Mg2HfSnO6 (I4/m)

Mg2HfSnO6 was derived from Sr2HfSnO6 (I4/m; itself made from SrSnO3 by substitution) by replacing Sr by Mg.

PBE: plane-wave DFT (VASP), gave the structure
HSE06@PBE: hybrid DFT (GPAW), at the PBE geometry
MACE-MPA-0: machine-learned potential, relaxed for itself
r2SCAN: meta-GGA DFT (VASP), at the PBE geometry

Computing times, on virtual CPUs of a shared server
Method | k-points | One run
PBE (VASP) | 6×6×6 | not given
r2SCAN (VASP) | 6×6×6 | not given
HSE06@PBE (GPAW) | 3×3×3 | 2.6 min on 2 CPUs
MACE-MPA-0 | n/a | under 1 s on 1 CPU
One run is the wall time to compute the 10-atom cell from scratch, at fixed geometry with those k-points, plus any analysis of its bands, orbitals and charges, which differs between methods.

A machine-learned potential finds that this structure, once disturbed, distorts and gains at least 286 meV per atom.

The crystal is tetragonal (I4/m). Its primitive cell in extended XYZ format, in Å:
10
Lattice="2.7915 2.7915 -3.9475 -2.7915 -2.7915 -3.9475 -2.7915 2.7915 3.9475" pbc="T T T"
O -0.903 1.889 0
O 0.902 1.889 -3.947
O -3.694 0.903 0
O -1.889 0.902 -3.947
O 0 0 -5.929
O 0 0 -1.966
Mg -2.791 0 -1.974
Mg 0 2.791 -1.974
Sn 0 0 0
Hf 0 0 -3.947

Hf has 6 O at 1.98 to 2.09 Å; Mg has 8 O at 2.35 to 2.79 Å; Sn has 6 O at 1.97 to 2.09 Å.

Property | Method and value
Band gap (eV) | PBE gives 2.12, HSE06@PBE gives 3.72, r2SCAN gives 2.80
Formation energy (eV/atom) | PBE gives −2.322, MACE-MPA-0 gives −2.461
Volume per atom (Å³) | PBE gives 12.30, MACE-MPA-0 gives 12.32
Harmonic-mean electron mass (m_e) | PBE gives 0.299

In PBE the gap is nearly direct; the valence edge is mainly O p; the conduction edge is mainly Mg s and O s.

At 0 K, MACE-MPA-0 finds it unstable, with imaginary vibration at the zone centre (down to 276i cm⁻¹).